Relaxed structures: In6N2PAs3

One point defect at a time was put into In6N2PAs3: N vacancy (site 2 of 2); P-on-N antisite (site 2 of 2); P-on-As antisite (site 2 of 3). The perfect cell has 24 atoms. Its lattice was held, and the atoms relaxed.

In6N2PAs3 (P1), relaxed in r2SCAN:
24
Lattice="0 -8.0077 0 2.3535 -4.0038 -6.6297 8.1472 -2.0019 6.5978" pbc="T T T"
As 4.612 -8.01 -3.425
As 4.612 -4.006 -3.425
As 1.23 -10.007 -3.295
As 1.23 -6.003 -3.295
In 6.987 -12.011 -2.501
In 6.987 -8.007 -2.501
In 3.541 -10.012 -2.176
In 3.541 -6.008 -2.176
N 0.141 -8.008 -0.06
N 0.141 -4.004 -0.06
N 3.388 -6.007 0.01
N 3.388 -2.003 0.01
As 7.026 -8.008 0.052
As 7.026 -4.004 0.052
In 2.301 -8.008 0.543
In 2.301 -4.005 0.543
In 9.688 -12.012 0.644
In 9.688 -8.008 0.644
In 5.499 -10.01 0.77
In 5.499 -6.006 0.77
P 5.818 -10.009 3.283
P 5.818 -6.005 3.283
In 8.111 -10.007 4.323
In 8.111 -6.003 4.323

A neutral N vacancy (site 2 of 2) in In6N2PAs3 (P1), 24-atom cell, relaxed in r2SCAN:
23
Lattice="0 -8.0077 0 2.3535 -4.0038 -6.6297 8.1472 -2.0019 6.5978" pbc="T T T"
As 4.47 -7.834 -3.39
As 4.449 -4.204 -3.42
As 1.2 -2.021 -3.308
As 1.301 -6.004 -3.192
In 6.873 -12.053 -2.659
In 6.897 -7.967 -2.61
In 3.571 -10.028 -2.279
In 3.417 -6.001 -1.57
As 7.142 -11.839 -0.105
N 0.069 -8.055 -0.056
N 3.396 -2.009 -0.08
As 7.101 -8.136 -0.045
N 0.104 -3.968 -0.039
In 2.257 -8.158 0.479
In 2.272 -3.839 0.502
In 9.749 -12.008 0.642
In 5.44 -10.012 0.737
In 9.7 -8.02 0.702
In 6.125 -5.961 0.819
P 5.831 -10.013 3.225
P 5.769 -6.003 3.266
In 8.096 -10.01 4.336
In 8.069 -6.021 4.358

A neutral N vacancy (site 2 of 2) in In6N2PAs3 (P1), 24-atom cell, relaxed in PBEsol:
23
Lattice="0 -7.9336 0 2.3649 -3.9668 -6.6216 8.1239 -1.9834 6.5675" pbc="T T T"
As 4.46 -7.673 -3.374
As 4.411 -4.223 -3.406
As 1.223 -9.937 -3.316
As 1.46 -5.939 -3.123
In 6.857 -11.91 -2.692
In 6.915 -7.921 -2.63
In 3.584 -9.913 -2.274
In 3.522 -5.945 -1.349
As 7.124 -11.756 -0.138
As 7.121 -8.076 -0.061
N 0.071 -7.973 -0.053
N 3.387 -1.985 -0.081
N 0.084 -3.927 -0.047
In 2.243 -8.093 0.498
In 2.25 -3.812 0.507
In 9.725 -11.896 0.605
In 5.883 -5.934 0.633
In 5.432 -9.931 0.721
In 9.695 -7.94 0.684
P 5.772 -5.956 3.132
P 5.831 -9.909 3.207
In 8.093 -9.889 4.317
In 8.036 -5.986 4.32

A neutral P-on-N antisite (site 2 of 2) in In6N2PAs3 (P1), 24-atom cell, relaxed in r2SCAN:
24
Lattice="0 -8.0077 0 2.3535 -4.0038 -6.6297 8.1472 -2.0019 6.5978" pbc="T T T"
As 4.608 -11.975 -3.435
As 4.606 -8.052 -3.433
As 1.203 -10.012 -3.304
In 6.981 -7.993 -2.56
In 6.98 -12.026 -2.527
In 3.547 -6.009 -2.379
In 3.49 -10.012 -2.171
N 0.051 -8.057 -0.058
As 7.111 -11.92 0.024
As 7.036 -8.087 -0.017
N 0.102 -3.96 -0.02
N 3.35 -2.001 0.014
P 3.46 -6.008 0.087
In 9.719 -11.991 0.644
In 2.17 -8.181 0.582
In 9.595 -8.032 0.626
In 2.202 -3.832 0.599
In 5.452 -10.011 0.762
In 5.891 -5.993 0.891
P 5.823 -10.004 3.253
As 9.326 -8.005 3.266
P 5.876 -6.01 3.374
In 8.105 -10.009 4.331
In 8.147 -6.005 4.387

A neutral P-on-N antisite (site 2 of 2) in In6N2PAs3 (P1), 24-atom cell, relaxed in PBEsol:
24
Lattice="0 -7.9336 0 2.3649 -3.9668 -6.6216 8.1239 -1.9834 6.5675" pbc="T T T"
As 4.603 -11.857 -3.445
As 4.604 -7.987 -3.443
As 1.199 -9.917 -3.323
In 6.969 -7.922 -2.56
In 6.96 -11.912 -2.515
In 3.546 -5.956 -2.371
In 3.469 -9.92 -2.165
N 0.051 -7.979 -0.068
As 7.113 -11.786 0.029
As 7.041 -8.032 -0.023
N 0.109 -3.927 -0.027
N 3.34 -1.982 0.01
P 3.48 -5.955 0.09
In 9.728 -11.883 0.605
In 2.163 -8.1 0.569
In 9.601 -7.959 0.593
In 2.202 -3.804 0.586
In 5.421 -9.914 0.76
In 5.906 -5.939 0.88
P 5.801 -9.907 3.24
As 9.315 -7.93 3.225
P 5.861 -5.96 3.356
In 8.078 -9.912 4.3
In 8.124 -5.951 4.36

A neutral P-on-As antisite (site 2 of 3) in In6N2PAs3 (P1), 24-atom cell, relaxed in r2SCAN:
24
Lattice="0 -8.0077 0 2.3535 -4.0038 -6.6297 8.1472 -2.0019 6.5978" pbc="T T T"
As 4.613 -12.012 -3.423
As 4.625 -8.009 -3.414
As 1.229 -10.007 -3.293
As 1.222 -6.004 -3.301
In 6.994 -12.011 -2.507
In 6.994 -8.009 -2.464
In 3.54 -10.01 -2.173
In 3.535 -6.007 -2.178
N 0.124 -8.014 -0.057
N 0.135 -3.998 -0.053
P 7.009 -8.007 0.032
N 3.397 -6.016 0.009
As 7.027 -4.005 0.048
N 3.405 -1.994 0.014
In 2.294 -8.015 0.544
In 9.687 -12.011 0.644
In 9.627 -8.007 0.634
In 2.309 -3.997 0.551
In 5.534 -9.977 0.755
In 5.527 -6.039 0.753
P 5.821 -6.001 3.278
P 5.818 -2.007 3.279
In 8.106 -10.007 4.328
In 8.111 -6.004 4.331

A neutral P-on-As antisite (site 2 of 3) in In6N2PAs3 (P1), 24-atom cell, relaxed in PBEsol:
24
Lattice="0 -7.9336 0 2.3649 -3.9668 -6.6216 8.1239 -1.9834 6.5675" pbc="T T T"
As 4.615 -11.901 -3.433
As 4.624 -7.935 -3.424
As 1.24 -9.914 -3.313
As 1.232 -5.948 -3.32
In 6.979 -11.899 -2.483
In 6.98 -7.934 -2.451
In 3.53 -9.918 -2.165
In 3.525 -5.952 -2.171
N 0.129 -7.941 -0.07
N 0.14 -3.959 -0.066
P 7.009 -7.934 0.037
N 3.393 -5.961 0.007
N 3.403 -1.975 0.012
As 7.029 -3.97 0.067
In 2.292 -7.941 0.526
In 2.308 -3.96 0.533
In 9.702 -11.898 0.599
In 9.635 -7.932 0.589
In 5.518 -9.882 0.748
In 5.511 -5.988 0.745
P 5.801 -5.947 3.264
P 5.798 -1.986 3.265
In 8.081 -9.914 4.298
In 8.085 -5.948 4.3
